Trigonal K2Mn2Si2O7 from first principles

The starting structure is that of K2Mg2Si2O7 (P-31m), with Mg replaced by Mn.

VASP relaxed the atoms and the lattice in PBE+U, with PBE PAW potentials (O, Si, K_sv, Mn_pv), a 520 eV cutoff, Gaussian smearing of 0.05 eV, U = 3.9 eV on Mn d and 5×5×2 k-points along the computed cell's own vectors. r2SCAN was run once at that geometry, with no U, from the same starting spins. The spins are collinear and spin–orbit coupling is left out, so no moment has an orbital part. An atom's moment is the part within a sphere round it, so the atoms' moments needn't add up to the cell's. In a test, such moments on V to Ni lay typically 0.2 to 0.4 μB from measured ordered moments. In a test, a search of spin orders like the one below ended with antiparallel spins for three in four known antiferromagnets, and with parallel ones for seven in eight ferromagnets.

Computing times, on virtual CPUs of a shared server
Method | k-points | Work | Runs | Total CPU time
PBE+U (VASP) | 5×5×2 | 1 cell of 26 atoms, relaxed | 8 | 1.8 h
r2SCAN (VASP) | 5×5×2 | 1 cell of 26 atoms, fixed geometry | 1 | 31 min
A total includes any relaxation, mostly from another method's geometry, and further runs for band edges, spin states, other properties or references, whose cells and meshes can differ.

The PBE+U formation energy is against the pure elements, each relaxed by the same method but with no U on Mn. It includes the fitted corrections of Wang et al. (2021) that the Materials Project uses: −0.687 eV for each O and −1.668 eV for each Mn. In a test on known compounds, such values lay typically 0.05 eV per atom from measured enthalpies, and over 0.18 in one case of ten. It doesn't show whether the crystal is stable against other compounds.

Property | Method and value
Net spin moment of the 26-atom cell | PBE+U gives 0.00 μB, r2SCAN gives 0.00 μB
Formation energy | PBE+U gives −2.620 eV/atom
Volume | PBE+U gives 12.58 Å³ per atom

In PBE+U the state given has antiparallel spins that cancel, and a gap at the computed k-points. Its spins started with sizes of 5 μB on Mn. The cell was doubled to hold this order. The crystal was first relaxed from a start with parallel spins, and two other patterns of signs were then tried at that geometry. The lower lay 48 meV per atom of Mn below the first state, so it was relaxed in its turn and is the one given. The first had parallel spins, with a net moment of 20.00 μB for this cell. An order that wasn't tried may lie lower. The relaxation kept the symmetry of the atoms and their starting spins. Any distortions of under 0.02 Å were then averaged out.

The crystal is trigonal (P-31m). Its 26-atom cell in POSCAR format:
K2Mn2Si2O7
1.0
5.2775 0 0
-2.6387 4.5704 0
0 0 13.5609
O Si K Mn
14 4 4 4
Direct
0 0 0.25
0.6975 0 0.0946
0.3025 0.3025 0.0946
0 0.6975 0.0946
0.3025 0 0.4054
0.6975 0.6975 0.4054
0 0.3025 0.4054
0 0 0.75
0.6975 0 0.5946
0.3025 0.3025 0.5946
0 0.6975 0.5946
0.3025 0 0.9054
0.6975 0.6975 0.9054
0 0.3025 0.9054
0 0 0.3756
0 0 0.1244
0 0 0.8756
0 0 0.6244
0.3333 0.6667 0.25
0.6667 0.3333 0.25
0.3333 0.6667 0.75
0.6667 0.3333 0.75
0.6667 0.3333 0
0.3333 0.6667 0
0.6667 0.3333 0.5
0.3333 0.6667 0.5

Spin moments in μB, in the same order of atoms:
PBE+U: 0.00 0.00 0.00 0.00 0.00 0.00 0.00 0.00 0.00 0.00 0.00 0.00 0.00 0.00 0.00 0.00 0.00 0.00 0.00 0.00 0.00 0.00 4.63 −4.63 −4.63 4.63
r2SCAN: 0.00 0.00 0.00 0.00 0.00 0.00 0.00 0.00 0.00 0.00 0.00 0.00 0.00 0.00 0.00 0.00 0.00 0.00 0.00 0.00 0.00 0.00 4.56 −4.56 −4.56 4.56